Trigonal Ti2PtS2Se4 from first principles

This crystal was modelled from Sn2PtS2Se4 (P3m1; itself made from SnSe2 by substitution) by replacing Sn by Ti.

How was it computed?
The geometry is from rev-vdW-DF2 (VASP, 450 eV cutoff) under symmetry constraints. Single-point runs followed with r2SCAN+rVV10 (VASP).

Computing times, on virtual CPUs of a shared server
Method | k-points | One run
rev-vdW-DF2 (VASP) | 11×11×2 | 2.9 min on 2 CPUs
r2SCAN+rVV10 (VASP) | 11×11×2 | 8.3 min on 2 CPUs
One run is the wall time to compute the 9-atom cell from scratch, at fixed geometry with those k-points, plus any analysis of its bands, orbitals and charges, which differs between methods.

The density of states is a broadened average over interpolated bands, and can be 20% or more from the value at the Fermi level itself. The formation energy's elemental references include the S8 molecule.

Where are the atoms?
Trigonal, P3m1 (No. 156), with a = 3.555 Å, c = 16.959 Å
S 1b (1/3, 2/3, 0.4226), 1b (1/3, 2/3, 0.7449)
Se 1c (2/3, 1/3, 0.2520), 1b (1/3, 2/3, 0.0827), 1c (2/3, 1/3, 0.5878), 1c (2/3, 1/3, 0.9020)
Ti 1a (0, 0, 0.9924), 1a (0, 0, 0.3447)
Pt 1a (0, 0, 0.6709)

What does the calculation predict?
Property | rev-vdW-DF2 | r2SCAN+rVV10
Formation energy (eV/atom) | −0.950 | n/a
Volume per atom (Å³) | 20.62 | n/a
Density of states at E_F (states/eV per atom) | 0.26 | 0.19

It has no band gap in rev-vdW-DF2, and the states at the Fermi level are mainly Ti d and Se p.